Monoclinic TaTi2SnS8 from first principles

TaTi2SnS8 was derived from TaV2SnS8 (P2/m; itself made from SnS2 by substitution) by replacing V by Ti.

r2SCAN+D3(BJ): meta-GGA DFT (VASP), gave the structure
rev-vdW-DF2: plane-wave DFT (VASP), relaxed for itself
BEEF-vdW: plane-wave DFT (VASP), relaxed for itself
LDA: all-electron DFT (FLEUR), at the r2SCAN+D3(BJ) geometry

Computing times, on virtual CPUs of a shared Intel Xeon server
Method | k-points | One run
r2SCAN+D3(BJ) (VASP) | 5×9×3 | not given
rev-vdW-DF2 (VASP) | 5×9×3 | not given
BEEF-vdW (VASP) | 5×9×3 | not given
LDA (FLEUR) | 5×9×3 | 8.7 min on 8 CPUs
One run is the wall time to compute the 12-atom cell from scratch, at fixed geometry with those k-points, plus any analysis of its bands, orbitals and charges, which differs between methods.

The formation energy's elemental references include the S8 molecule. Optical values are for the mean permittivity over polarisations, from direct transitions, broadened by 0.1 eV or more, and lack excitons, local fields and phonons. They have a k-mesh of their own (8×12×4), which can leave them a few per cent off. Free electrons have Gaussian fillings of 0.2 eV here, and an assumed damping of 0.1 eV. In tests on known metals, the reflectance of orange or red light was typically 5 points off, but up to 30 in coloured ones such as copper and gold. In tests on known crystals, the index and extinction at 193 nm were typically 0.1 off, and at times 0.6. BEEF-vdW is a GGA with nonlocal correlation for dispersion forces, fitted with surface chemistry in mind. The density of states is a broadened average over interpolated bands, and can be 20% or more from the value at the Fermi level itself.

The crystal is monoclinic (P2/m). Its primitive cell in fractional coordinates:
a, b, c = 6.054, 3.459, 11.596 Å; α, β, γ = 90°, 90.17°, 90°
S 0.1537 0.5 0.1239
S 0.8316 0.5 0.3756
S 0.1684 0.5 0.6244
S 0.8463 0.5 0.8761
S 0.6797 0 0.127
S 0.3328 0 0.3783
S 0.6672 0 0.6217
S 0.3203 0 0.873
Ti 0 0 0
Ti 0.5 0.5 0.5
Sn 0.5 0.5 0
Ta 0 0 0.5

Property | r2SCAN+D3(BJ) | rev-vdW-DF2 | BEEF-vdW | LDA
Formation energy (eV/atom) | −1.204 | −1.115 | −1.010 | n/a
Volume per atom (Å³) | 20.23 | 20.09 | 22.29 | n/a
Reflectance at 589 nm (%) | 37.0 | 37.2 | n/a | n/a
Refractive index at 589 nm | 3.34 | 2.51 | n/a | n/a
Extinction coefficient at 193 nm | 1.97 | 2.03 | n/a | n/a
Density of states within 0.4 eV of E_F (states/eV per atom) | 0.31 | 0.35 | 0.37 | 0.36

It has no band gap in r2SCAN+D3(BJ), and the states at the Fermi level are mainly Ti d and Ta d.